Relaxed structures: YNi4Sb2

Films of YNi4Sb2 were cut with (001) or (100) faces. Each has the bulk's composition, and bare surfaces. Indices refer to the conventional cell of the ordered crystal (P42/mnm). The in-plane lattice was held at the bulk's, and all atoms relaxed.

The (001) surface of YNi4Sb2 (P42/mnm), 10.0 Å film, relaxed in r2SCAN:
35
Lattice="7.4946 0 0 0 7.4946 0 0 0 21.0116" pbc="T T F"
Sb 2.09 2.09 6.253
Sb 5.405 5.405 6.253
Y 0 0 6.569
Ni 4.368 1.048 6.754
Ni 6.447 3.127 6.754
Ni 1.048 4.368 6.754
Ni 3.127 6.447 6.754
Y 3.747 3.747 8.27
Ni 2.645 0.721 8.493
Ni 0.721 2.645 8.493
Ni 6.774 4.85 8.493
Ni 4.85 6.774 8.493
Sb 5.891 1.604 8.561
Sb 1.604 5.891 8.561
Y 0 0 10.506
Ni 4.42 1.007 10.506
Sb 2.172 2.172 10.506
Ni 6.488 3.074 10.506
Ni 1.007 4.42 10.506
Sb 5.323 5.323 10.506
Ni 3.074 6.488 10.506
Ni 2.645 0.721 12.518
Sb 5.891 1.604 12.451
Ni 0.721 2.645 12.518
Ni 6.774 4.85 12.518
Sb 1.604 5.891 12.451
Ni 4.85 6.774 12.518
Y 3.747 3.747 12.741
Ni 4.368 1.048 14.257
Ni 6.447 3.127 14.257
Ni 1.048 4.368 14.257
Ni 3.127 6.447 14.257
Y 0 0 14.443
Sb 2.09 2.09 14.759
Sb 5.405 5.405 14.759

The (001) surface of YNi4Sb2 (P42/mnm), 10.0 Å film, relaxed in PBEsol:
35
Lattice="7.4134 0 0 0 7.4134 0 0 0 21.0116" pbc="T T F"
Sb 2.078 2.078 6.262
Sb 5.335 5.335 6.262
Y 0 0 6.574
Ni 4.353 1.035 6.725
Ni 6.379 3.061 6.725
Ni 1.035 4.353 6.725
Ni 3.061 6.379 6.725
Y 3.707 3.707 8.295
Ni 2.636 0.731 8.489
Ni 0.731 2.636 8.489
Ni 6.682 4.777 8.489
Ni 4.777 6.682 8.489
Sb 5.835 1.578 8.562
Sb 1.578 5.835 8.562
Y 0 0 10.506
Ni 4.388 0.996 10.506
Sb 2.151 2.151 10.506
Ni 6.417 3.026 10.506
Ni 0.996 4.388 10.506
Sb 5.262 5.262 10.506
Ni 3.026 6.417 10.506
Sb 5.835 1.578 12.45
Sb 1.578 5.835 12.45
Ni 2.636 0.731 12.522
Ni 0.731 2.636 12.522
Ni 6.682 4.777 12.522
Ni 4.777 6.682 12.522
Y 3.707 3.707 12.717
Ni 4.353 1.035 14.286
Ni 6.379 3.061 14.286
Ni 1.035 4.353 14.286
Ni 3.061 6.379 14.286
Y 0 0 14.438
Sb 2.078 2.078 14.75
Sb 5.335 5.335 14.75
